Ni4MnVO8 (Imm2)

The starting structure is that of MgFeCr4O8 (F-43m), with Fe replaced by V, Cr replaced by Ni, and Mg replaced by Mn.

Method
VASP relaxed the atoms and the lattice in PBE+U, with PBE PAW potentials (O, V_pv, Mn_pv, Ni_pv), a 520 eV cutoff, Gaussian smearing of 0.05 eV, U = 3.25 eV on V d, U = 3.9 eV on Mn d, U = 6.2 eV on Ni d and 5×5×5 k-points along the computed cell's own vectors. r2SCAN was run once at that geometry, with no U, from the same starting spins. The spins are collinear and spin–orbit coupling is left out, so no moment has an orbital part. An atom's moment is the part within a sphere round it, so the atoms' moments needn't add up to the cell's. In a test, such moments on V to Ni lay typically 0.2 to 0.4 μB from measured ordered moments. In a test, a search of spin orders like the one below ended with antiparallel spins for three in four known antiferromagnets, and with parallel ones for seven in eight ferromagnets.

Computing times, on virtual CPUs of a shared server
Method | k-points | Work | Runs | Total CPU time
PBE+U (VASP) | 5×5×5 | 1 cell of 14 atoms, relaxed | 24 | 4.3 h
r2SCAN (VASP) | 5×5×5 | 1 cell of 14 atoms, fixed geometry | 1 | 28 min
A total includes any relaxation, mostly from another method's geometry, and further runs for band edges, spin states, other properties or references, whose cells and meshes can differ.

In a metal, r2SCAN tends to overstate moments. The PBE+U formation energy is against the pure elements, each relaxed by the same method but with no U on V, Mn or Ni. It includes the fitted corrections of Wang et al. (2021) that the Materials Project uses: −0.687 eV for each O, −1.700 eV for each V, −1.668 eV for each Mn and −2.541 eV for each Ni. In a test on known compounds, such values lay typically 0.05 eV per atom from measured enthalpies, and over 0.18 in one case of ten. It doesn't show whether the crystal is stable against other compounds.

Results
Property | Method and value
Net spin moment of the 14-atom cell | PBE+U gives 4.00 μB, r2SCAN gives 4.00 μB
Formation energy | PBE+U gives −1.601 eV/atom
Volume | PBE+U gives 10.64 Å³ per atom

In PBE+U the state given has antiparallel spins that don't cancel, and no gap or one of under 0.1 eV. Its spins started with sizes of 5 μB on Mn and 3 μB on Ni. The crystal was first relaxed from a start with parallel spins, and two other patterns of signs were then tried at that geometry. The lower lay 8 meV per atom of Mn or Ni below the first state, so it was relaxed in its turn and is the one given. The first had parallel spins, with a net moment of 12.00 μB for this cell. So small a difference leaves the true order open. The relaxation kept the symmetry of the atoms and their starting spins. Any distortions of under 0.02 Å were then averaged out. The crystal started in the space group F-43m and ended in Imm2. That change may belong to this one state at 0 K, and need not be seen in a sample.

Structure
The crystal is orthorhombic, Imm2 (No. 44), with a = 6.005 Å, b = 6.049 Å, c = 8.202 Å. These and the sites are of the conventional cell, and the computed one has 14 atoms.

Element | Site | Position | Spin moment in PBE+U (μB) | Spin moment in r2SCAN (μB)
O | 4d | 0, 0.2724, 0.8773 | −0.09 | −0.09
O | 4c | 0.2709, 0, 0.1252 | 0.02 | 0.08
O | 4d | 0, 0.2552, 0.3686 | 0.00 | 0.00
O | 4c | 0.2510, 0, 0.6323 | 0.00 | 0.00
V | 2b | 0, 1/2, 0.2497 | 0.03 | 0.04
Mn | 2a | 0, 0, 0.9923 | 3.92 | 3.75
Ni | 4d | 0, 0.2593, 0.6287 | 1.75 | 1.60
Ni | 4c | 0.2559, 0, 0.3720 | −1.74 | −1.59